Relaxed structures: Bi

The outermost plane of Bi on both faces of a (11-20) film of Bi was replaced by In, Sn or Sb. The film has 10 atoms in its cell. They relaxed, at the in-plane lattice that an earlier step gave it.

A (11-20) film of Bi, about 12 Å thick, relaxed in PBE (Quantum ESPRESSO):
10
Lattice="6.664 -0.0003 0 -0.354 4.8228 0 0 0 22.1705" pbc="T T F"
Bi 4.796 0.101 6.696
Bi 1.514 4.722 6.696
Bi 1.374 2.328 8.742
Bi 4.936 2.494 8.742
Bi 4.79 0.113 11.085
Bi 1.52 4.71 11.085
Bi 1.374 2.328 13.428
Bi 4.936 2.494 13.428
Bi 4.796 0.101 15.474
Bi 1.514 4.722 15.474

A (11-20) film of Bi, about 12 Å thick, with In for the outermost Bi, relaxed in PBE (Quantum ESPRESSO):
10
Lattice="6.664 -0.0003 0 -0.354 4.8228 0 0 0 21.7988" pbc="T T F"
In 1.687 0.11 6.611
In 4.623 4.712 6.611
Bi 4.952 2.22 8.65
Bi 1.358 2.603 8.65
Bi 1.791 0.009 10.899
Bi 4.519 4.813 10.899
Bi 4.952 2.22 13.149
Bi 1.358 2.603 13.149
In 1.687 0.11 15.188
In 4.623 4.712 15.188

A (11-20) film of Bi, about 12 Å thick, with Sn for the outermost Bi, relaxed in PBE (Quantum ESPRESSO):
10
Lattice="6.664 -0.0003 0 -0.354 4.8228 0 0 0 21.7988" pbc="T T F"
Sn 1.824 0.236 6.544
Sn 4.486 4.586 6.544
Bi 4.925 2.083 8.468
Bi 1.385 2.739 8.468
Bi 4.861 0.152 10.899
Bi 1.449 4.671 10.899
Bi 4.925 2.083 13.33
Bi 1.385 2.739 13.33
Sn 1.824 0.236 15.255
Sn 4.486 4.586 15.255

A (11-20) film of Bi, about 12 Å thick, with Sb for the outermost Bi, relaxed in PBE (Quantum ESPRESSO):
10
Lattice="6.664 -0.0003 0 -0.354 4.8228 0 0 0 21.7988" pbc="T T F"
Sb 4.707 0.081 6.605
Sb 1.603 4.742 6.605
Bi 1.373 2.351 8.54
Bi 4.937 2.472 8.54
Bi 4.789 0.111 10.899
Bi 1.521 4.712 10.899
Bi 1.373 2.351 13.258
Bi 4.937 2.472 13.258
Sb 4.707 0.081 15.194
Sb 1.603 4.742 15.194
